Ca4EuNi5 (P21/m)

The starting structure is that of CaCu (P21/m), with the Ca on one of its sites replaced by Eu, and Cu replaced by Ni.

Method
VASP relaxed the atoms and the lattice in PBE+U, with PBE PAW potentials (Ca_pv, Ni_pv, Eu), a 520 eV cutoff, Gaussian smearing of 0.1 eV, U = 6 eV on Eu f and 5×7×2 k-points along the computed cell's own vectors. The spins are collinear and spin–orbit coupling is left out, so no moment has an orbital part. An atom's moment is the part within a sphere round it, so the atoms' moments needn't add up to the cell's. In a test, a search of spin orders like the one below ended with antiparallel spins for three in four known antiferromagnets, and with parallel ones for seven in eight ferromagnets.

Computing times, on virtual CPUs of a shared Intel Xeon server
Method | k-points | Work | Runs | Total CPU time
PBE+U (VASP) | 5×7×2 | 1 cell of 20 atoms, relaxed | 7 | 86 h
A total includes any relaxation, mostly from another method's geometry, and further runs for band edges, spin states, other properties or references, whose cells and meshes can differ.

The PBE+U formation energy is against the pure elements, each relaxed by the same method, and has no fitted corrections. In a test on known compounds, such values lay typically 0.05 eV per atom from measured enthalpies, and over 0.18 in one case of ten. It doesn't show whether the crystal is stable against other compounds.

Results
Net spin moment of the 20-atom cell: PBE+U gives 14.08 μB
Formation energy: PBE+U gives −0.129 eV/atom
Volume: PBE+U gives 22.30 Å³ per atom

In PBE+U the state given has parallel spins, and no gap or one of under 0.1 eV. Its spins started with sizes of 1.5 μB on Ni and 7 μB on Eu. The crystal was first relaxed from a start with the spin of Eu opposed to those of the 3d metals, and two other patterns of signs were then tried at that geometry. The first state is the one given. The nearest other had antiparallel spins that cancel, and lay within 1 meV per atom of Eu of it, above or below. So small a difference leaves the true order open. The relaxation kept the symmetry of the atoms and their starting spins. Any distortions of under 0.02 Å were then averaged out.

Structure
The crystal is monoclinic (P21/m). Its 20-atom cell in fractional coordinates:
a, b, c = 5.593, 4.084, 19.596 Å; α, β, γ = 90°, 95.06°, 90°
Ca 0.6422 0.75 0.126
Ca 0.3578 0.25 0.874
Ca 0.4208 0.75 0.3301
Ca 0.5792 0.25 0.6699
Ca 0.7626 0.75 0.5283
Ca 0.2374 0.25 0.4717
Ca 0.8643 0.75 0.9292
Ca 0.1357 0.25 0.0708
Ni 0.1939 0.75 0.1891
Ni 0.8061 0.25 0.8109
Ni 0.9129 0.75 0.3916
Ni 0.0871 0.25 0.6084
Ni 0.2569 0.75 0.5892
Ni 0.7431 0.25 0.4108
Ni 0.6315 0.75 0.7905
Ni 0.3685 0.25 0.2095
Ni 0.4102 0.75 0.9898
Ni 0.5898 0.25 0.0102
Eu 0.0971 0.75 0.7295
Eu 0.9029 0.25 0.2705

Spin moments in μB, in the same order of atoms:
PBE+U: 0.01 0.01 0.02 0.02 0.00 0.00 0.00 0.00 −0.08 −0.08 −0.05 −0.05 −0.03 −0.03 −0.08 −0.08 0.01 0.01 6.74 6.74